Relaxed structures: W3Mo3Al2

One point defect at a time was put into W3Mo3Al2: Mo vacancy; Al-on-Mo antisite; W vacancy. The perfect cell has 32 atoms. Its lattice was held, and the atoms relaxed.

W3Mo3Al2 (R32), relaxed in r2SCAN:
{"group": "R32", "cell": {"a": 7.012, "c": 8.587}, "sites": [["Al", "6c", 0, 0, 0.252], ["Mo", "9e", 0, 0.7483, 0.5], ["W", "9d", 0, 0.2482, 0]]}

W3Mo3Al2 (R32), relaxed in PBEsol:
{"group": "R32", "cell": {"a": 6.981, "c": 8.549}, "sites": [["Al", "6c", 0, 0, 0.2523], ["Mo", "9e", 0, 0.7483, 0.5], ["W", "9d", 0, 0.2482, 0]]}

A neutral Mo vacancy in W3Mo3Al2 (R32), 32-atom cell, relaxed in r2SCAN:
{"group": "C2", "cell": {"a": 9.916, "b": 14.024, "c": 8.587, "beta": 125.26}, "sites": [["Al", "4c", 0.0009, 0.5012, 0.7458], ["Al", "4c", 0.0025, 0.0023, 0.7439], ["Al", "4c", 0.2428, 0.2475, 0.7464], ["Al", "4c", 0.2466, 0.749, 0.7497], ["Mo", "2b", 0, 0.6254, 0.5], ["Mo", "4c", 0.0585, 0.1887, 0.8764], ["Mo", "4c", 0.0614, 0.6879, 0.8758], ["Mo", "4c", 0.1903, 0.4366, 0.6271], ["Mo", "4c", 0.1945, 0.936, 0.6291], ["Mo", "4c", 0.2498, 0.8757, 0.0004], ["W", "2a", 0, 0.3754, 0], ["W", "2a", 0, 0.8756, 0], ["W", "4c", 0.0639, 0.8126, 0.3745], ["W", "4c", 0.0661, 0.3136, 0.3721], ["W", "4c", 0.18, 0.5601, 0.1207], ["W", "4c", 0.1849, 0.0615, 0.1235], ["W", "4c", 0.241, 0.1263, 0.4996]]}

A neutral Mo vacancy in W3Mo3Al2 (R32), 32-atom cell, relaxed in PBEsol:
{"group": "C2", "cell": {"a": 9.872, "b": 13.962, "c": 8.549, "beta": 125.26}, "sites": [["Al", "4c", 0.001, 0.5011, 0.7456], ["Al", "4c", 0.0025, 0.0028, 0.7426], ["Al", "4c", 0.2419, 0.2471, 0.746], ["Al", "4c", 0.2466, 0.7489, 0.75], ["Mo", "2b", 0, 0.6254, 0.5], ["Mo", "4c", 0.0588, 0.1887, 0.8767], ["Mo", "4c", 0.0612, 0.6879, 0.8758], ["Mo", "4c", 0.1905, 0.4366, 0.6271], ["Mo", "4c", 0.1944, 0.9358, 0.6291], ["Mo", "4c", 0.2497, 0.8757, 0.0004], ["W", "2a", 0, 0.3754, 0], ["W", "2a", 0, 0.8756, 0], ["W", "4c", 0.0641, 0.8127, 0.3745], ["W", "4c", 0.0661, 0.3136, 0.3723], ["W", "4c", 0.1802, 0.5601, 0.1207], ["W", "4c", 0.1847, 0.0615, 0.1234], ["W", "4c", 0.2412, 0.1264, 0.4997]]}

A neutral Al-on-Mo antisite in W3Mo3Al2 (R32), 32-atom cell, relaxed in r2SCAN:
32
Lattice="0 0 8.5866 -7.012 4.0484 -2.8622 -7.012 -4.0484 2.8622" pbc="T T T"
Al -7.019 4.042 -0.689
W -12.281 0 0
W -5.27 0 0
W -7.888 1.498 0.007
Mo -5.271 -2.021 1.433
Mo -9.642 -0.487 1.429
Mo -2.613 -0.489 1.43
Mo -6.135 2.518 1.446
Al -7.013 -0.013 2.171
W -7.88 -2.543 2.875
W -11.382 0.522 2.854
W -4.376 0.527 2.863
W -8.78 2.003 2.878
Al -10.521 -2.011 3.551
Al -3.496 -2.008 3.565
Mo -6.137 -1.538 4.295
Mo -8.771 0 4.293
Al -1.754 0 4.293
Mo -6.137 1.538 4.292
Al -10.521 2.011 5.035
Al -3.496 2.008 5.022
W -8.78 -2.003 5.708
W -11.382 -0.522 5.733
W -4.376 -0.527 5.724
W -7.88 2.543 5.711
Al -7.013 0.013 6.416
Mo -6.135 -2.518 7.141
Mo -9.642 0.487 7.157
Mo -2.613 0.489 7.156
Mo -5.271 2.021 7.153
W -7.888 -1.498 8.579
Al -7.019 -4.042 9.275

A neutral Al-on-Mo antisite in W3Mo3Al2 (R32), 32-atom cell, relaxed in PBEsol:
32
Lattice="0 0 8.5485 -6.9812 4.0306 -2.8495 -6.9812 -4.0306 2.8495" pbc="T T T"
Al -6.987 4.026 -0.686
W -12.228 0 0
W -5.247 0 0
W -7.853 1.491 0.007
Mo -5.247 -2.012 1.427
Mo -9.599 -0.486 1.423
Mo -2.602 -0.487 1.424
Mo -6.107 2.507 1.439
Al -6.982 -0.012 2.163
W -11.332 0.52 2.842
W -4.358 0.524 2.85
W -7.847 -2.531 2.862
W -8.741 1.994 2.866
Al -10.475 -2.003 3.534
Al -3.482 -2.002 3.546
Mo -6.11 -1.53 4.276
Mo -8.733 0 4.274
Al -1.747 0 4.274
Mo -6.11 1.53 4.272
Al -10.475 2.003 5.015
Al -3.482 2.002 5.002
W -8.741 -1.994 5.683
W -11.332 -0.52 5.707
W -4.358 -0.524 5.699
W -7.847 2.531 5.686
Al -6.982 0.012 6.385
Mo -6.107 -2.507 7.11
Mo -9.599 0.486 7.125
Mo -2.602 0.487 7.125
Mo -5.247 2.012 7.122
W -7.853 -1.491 8.542
Al -6.987 -4.026 9.235

A neutral W vacancy in W3Mo3Al2 (R32), 32-atom cell, relaxed in r2SCAN:
{"group": "C2", "cell": {"a": 9.916, "b": 14.024, "c": 8.587, "beta": 125.26}, "sites": [["Al", "4c", 0.0015, 0.9987, 0.7493], ["Al", "4c", 0.0024, 0.4974, 0.7462], ["Al", "4c", 0.2428, 0.2523, 0.744], ["Al", "4c", 0.2461, 0.7515, 0.745], ["Mo", "2a", 0, 0.1252, 0], ["Mo", "2a", 0, 0.6253, 0], ["Mo", "4c", 0.0619, 0.6865, 0.3727], ["Mo", "4c", 0.0638, 0.1853, 0.3696], ["Mo", "4c", 0.1824, 0.9392, 0.1224], ["Mo", "4c", 0.1866, 0.438, 0.124], ["Mo", "4c", 0.2403, 0.3764, 0.5006], ["W", "2b", 0, 0.8756, 0.5], ["W", "4c", 0.0612, 0.3094, 0.8811], ["W", "4c", 0.0631, 0.8114, 0.8768], ["W", "4c", 0.1881, 0.0628, 0.6256], ["W", "4c", 0.1936, 0.5644, 0.629], ["W", "4c", 0.2493, 0.6259, 0.9994]]}

A neutral W vacancy in W3Mo3Al2 (R32), 32-atom cell, relaxed in PBEsol:
{"group": "C2", "cell": {"a": 9.872, "b": 13.962, "c": 8.549, "beta": 125.26}, "sites": [["Al", "4c", 0.0015, 0.9987, 0.7496], ["Al", "4c", 0.0024, 0.4968, 0.7455], ["Al", "4c", 0.2414, 0.2529, 0.7423], ["Al", "4c", 0.2461, 0.7514, 0.7449], ["Mo", "2a", 0, 0.1252, 0], ["Mo", "2a", 0, 0.6254, 0], ["Mo", "4c", 0.0621, 0.6864, 0.3727], ["Mo", "4c", 0.0637, 0.1851, 0.3696], ["Mo", "4c", 0.1824, 0.9392, 0.1221], ["Mo", "4c", 0.1863, 0.438, 0.1239], ["Mo", "4c", 0.2408, 0.3764, 0.5005], ["W", "2b", 0, 0.8756, 0.5], ["W", "4c", 0.0613, 0.3095, 0.8809], ["W", "4c", 0.0628, 0.8113, 0.877], ["W", "4c", 0.1884, 0.0629, 0.6258], ["W", "4c", 0.1934, 0.5644, 0.6289], ["W", "4c", 0.2492, 0.6259, 0.9995]]}
